Relaxed structures: C20H8S2

Hydrostatic pressure was applied to C20H8S2. The atoms and the lattice relaxed at each pressure.

C20H8S2 (P21/c), at 2 GPa, relaxed in HSE06+D3 (VASP):
{"group": "P2_1/c", "cell": {"a": 9.404, "b": 4.068, "c": 16.941, "beta": 115.94}, "sites": [["C", "4e", 0.1657, 0.6516, 0.8116], ["C", "4e", 0.1945, 0.6528, 0.386], ["C", "4e", 0.2378, 0.2033, 0.0187], ["C", "4e", 0.2576, 0.0975, 0.5911], ["C", "4e", 0.29, 0.5361, 0.7961], ["C", "4e", 0.3503, 0.5849, 0.4405], ["C", "4e", 0.374, 0.1104, 0.0132], ["C", "4e", 0.4077, 0.0064, 0.6523], ["C", "4e", 0.4514, 0.6054, 0.853], ["C", "4e", 0.4755, 0.6996, 0.4255], ["H", "4e", 0.0463, 0.5861, 0.7663], ["H", "4e", 0.1568, 0.0088, 0.5997], ["H", "4e", 0.2623, 0.116, 0.2387], ["H", "4e", 0.4163, 0.6485, 0.2061], ["S", "4e", 0.0758, 0.0349, 0.9289]]}

C20H8S2 (P21/c), at 2 GPa, relaxed in rVV10 (our DFT code):
{"group": "P2_1/c", "cell": {"a": 9.466, "b": 3.942, "c": 17.137, "beta": 116.2}, "sites": [["C", "4e", 0.1652, 0.6456, 0.8094], ["C", "4e", 0.1938, 0.6586, 0.3844], ["C", "4e", 0.2368, 0.205, 0.0188], ["C", "4e", 0.2559, 0.0945, 0.5916], ["C", "4e", 0.2905, 0.5306, 0.7939], ["C", "4e", 0.3498, 0.5874, 0.44], ["C", "4e", 0.3732, 0.1108, 0.013], ["C", "4e", 0.4069, 0.002, 0.6537], ["C", "4e", 0.4521, 0.6009, 0.8518], ["C", "4e", 0.4758, 0.702, 0.4252], ["H", "4e", 0.0458, 0.5796, 0.7635], ["H", "4e", 0.1547, 0.0066, 0.6003], ["H", "4e", 0.2632, 0.1214, 0.2358], ["H", "4e", 0.4155, 0.6536, 0.208], ["S", "4e", 0.072, 0.0315, 0.9276]]}

C20H8S2 (P21/c), at 2 GPa, relaxed in r2SCAN+D3(BJ) (our DFT code):
{"group": "P2_1/c", "cell": {"a": 9.455, "b": 3.932, "c": 17.074, "beta": 116.43}, "sites": [["C", "4e", 0.1655, 0.6439, 0.81], ["C", "4e", 0.1944, 0.6598, 0.3849], ["C", "4e", 0.238, 0.2032, 0.0187], ["C", "4e", 0.2575, 0.0956, 0.5913], ["C", "4e", 0.2901, 0.5298, 0.7944], ["C", "4e", 0.3502, 0.5882, 0.4401], ["C", "4e", 0.3739, 0.11, 0.013], ["C", "4e", 0.4081, 0.0025, 0.6532], ["C", "4e", 0.4513, 0.6009, 0.8521], ["C", "4e", 0.4754, 0.7021, 0.4253], ["H", "4e", 0.0464, 0.577, 0.7642], ["H", "4e", 0.157, 0.0071, 0.5998], ["H", "4e", 0.2624, 0.1224, 0.2365], ["H", "4e", 0.417, 0.6537, 0.2073], ["S", "4e", 0.0743, 0.0293, 0.9279]]}

C20H8S2 (P21/c), at 4 GPa, relaxed in HSE06+D3 (VASP):
{"group": "P2_1/c", "cell": {"a": 9.447, "b": 3.68, "c": 17.516, "beta": 116.79}, "sites": [["C", "4e", 0.1655, 0.6996, 0.8036], ["C", "4e", 0.1936, 0.6264, 0.3809], ["C", "4e", 0.2369, 0.2012, 0.018], ["C", "4e", 0.2567, 0.1153, 0.5929], ["C", "4e", 0.2899, 0.5869, 0.7882], ["C", "4e", 0.3498, 0.5721, 0.438], ["C", "4e", 0.3736, 0.1081, 0.0131], ["C", "4e", 0.4072, 0.0412, 0.6568], ["C", "4e", 0.4516, 0.6388, 0.8481], ["C", "4e", 0.4754, 0.6833, 0.4231], ["H", "4e", 0.0464, 0.6509, 0.7554], ["H", "4e", 0.1559, 0.0273, 0.6016], ["H", "4e", 0.2617, 0.0487, 0.2283], ["H", "4e", 0.4158, 0.5984, 0.2128], ["S", "4e", 0.0747, 0.0519, 0.9249]]}

C20H8S2 (P21/c), at 4 GPa, relaxed in rVV10 (our DFT code):
{"group": "P2_1/c", "cell": {"a": 9.519, "b": 3.628, "c": 17.638, "beta": 117.06}, "sites": [["C", "4e", 0.165, 0.6939, 0.8021], ["C", "4e", 0.193, 0.6315, 0.3795], ["C", "4e", 0.2362, 0.2028, 0.0178], ["C", "4e", 0.2556, 0.1117, 0.5926], ["C", "4e", 0.2903, 0.5811, 0.7868], ["C", "4e", 0.3495, 0.5742, 0.4376], ["C", "4e", 0.3729, 0.1084, 0.0127], ["C", "4e", 0.4068, 0.0365, 0.6573], ["C", "4e", 0.452, 0.6341, 0.8476], ["C", "4e", 0.4757, 0.6855, 0.423], ["H", "4e", 0.0459, 0.6458, 0.7531], ["H", "4e", 0.1545, 0.0237, 0.6012], ["H", "4e", 0.2624, 0.0549, 0.2266], ["H", "4e", 0.4157, 0.6031, 0.2136], ["S", "4e", 0.0713, 0.0488, 0.9233]]}

C20H8S2 (P21/c), at 4 GPa, relaxed in r2SCAN+D3(BJ) (our DFT code):
{"group": "P2_1/c", "cell": {"a": 9.501, "b": 3.61, "c": 17.543, "beta": 117.15}, "sites": [["C", "4e", 0.1654, 0.6924, 0.8024], ["C", "4e", 0.1937, 0.6327, 0.38], ["C", "4e", 0.2373, 0.2015, 0.018], ["C", "4e", 0.2572, 0.1125, 0.5929], ["C", "4e", 0.29, 0.5807, 0.787], ["C", "4e", 0.3499, 0.5748, 0.4378], ["C", "4e", 0.3737, 0.1077, 0.0129], ["C", "4e", 0.4081, 0.037, 0.6574], ["C", "4e", 0.4513, 0.6343, 0.8476], ["C", "4e", 0.4753, 0.6857, 0.423], ["H", "4e", 0.0466, 0.6431, 0.7536], ["H", "4e", 0.1569, 0.0238, 0.6015], ["H", "4e", 0.2617, 0.0547, 0.2267], ["H", "4e", 0.4171, 0.603, 0.2136], ["S", "4e", 0.0736, 0.0469, 0.9239]]}

C20H8S2 (P21/c), at 6 GPa, relaxed in HSE06+D3 (VASP):
{"group": "P2_1/c", "cell": {"a": 9.413, "b": 3.546, "c": 17.492, "beta": 117.31}, "sites": [["C", "4e", 0.1636, 0.7034, 0.8001], ["C", "4e", 0.1914, 0.6254, 0.3785], ["C", "4e", 0.2346, 0.2021, 0.017], ["C", "4e", 0.2546, 0.1141, 0.5926], ["C", "4e", 0.2888, 0.5895, 0.7851], ["C", "4e", 0.3488, 0.5718, 0.4368], ["C", "4e", 0.3725, 0.1083, 0.0127], ["C", "4e", 0.4062, 0.042, 0.658], ["C", "4e", 0.4515, 0.6391, 0.8465], ["C", "4e", 0.4754, 0.6832, 0.4223], ["H", "4e", 0.0438, 0.6588, 0.7503], ["H", "4e", 0.1533, 0.0253, 0.6013], ["H", "4e", 0.2602, 0.044, 0.2242], ["H", "4e", 0.4149, 0.5955, 0.2147], ["S", "4e", 0.0716, 0.0525, 0.9223]]}

C20H8S2 (P21/c), at 6 GPa, relaxed in rVV10 (our DFT code):
{"group": "P2_1/c", "cell": {"a": 9.471, "b": 3.526, "c": 17.559, "beta": 117.37}, "sites": [["C", "4e", 0.1633, 0.6938, 0.7995], ["C", "4e", 0.1911, 0.6327, 0.3779], ["C", "4e", 0.2342, 0.2047, 0.0172], ["C", "4e", 0.2536, 0.1082, 0.5926], ["C", "4e", 0.2893, 0.5791, 0.7845], ["C", "4e", 0.3485, 0.5755, 0.4369], ["C", "4e", 0.372, 0.1096, 0.0125], ["C", "4e", 0.4059, 0.0332, 0.6582], ["C", "4e", 0.4519, 0.6303, 0.8464], ["C", "4e", 0.4757, 0.6878, 0.4225], ["H", "4e", 0.0436, 0.6488, 0.7495], ["H", "4e", 0.1521, 0.02, 0.6013], ["H", "4e", 0.2609, 0.0556, 0.2234], ["H", "4e", 0.4148, 0.6041, 0.2152], ["S", "4e", 0.0685, 0.0488, 0.9216]]}

C20H8S2 (P21/c), at 6 GPa, relaxed in r2SCAN+D3(BJ) (our DFT code):
{"group": "P2_1/c", "cell": {"a": 9.457, "b": 3.503, "c": 17.478, "beta": 117.57}, "sites": [["C", "4e", 0.1635, 0.6952, 0.7992], ["C", "4e", 0.1915, 0.6321, 0.3777], ["C", "4e", 0.2352, 0.2032, 0.017], ["C", "4e", 0.2552, 0.1098, 0.5926], ["C", "4e", 0.2888, 0.5814, 0.7842], ["C", "4e", 0.3489, 0.5753, 0.4367], ["C", "4e", 0.3727, 0.1084, 0.0126], ["C", "4e", 0.4071, 0.0351, 0.6583], ["C", "4e", 0.4513, 0.6324, 0.8461], ["C", "4e", 0.4753, 0.687, 0.4223], ["H", "4e", 0.0441, 0.651, 0.749], ["H", "4e", 0.1543, 0.0203, 0.6012], ["H", "4e", 0.2601, 0.0525, 0.223], ["H", "4e", 0.416, 0.6032, 0.2152], ["S", "4e", 0.0706, 0.0479, 0.9216]]}
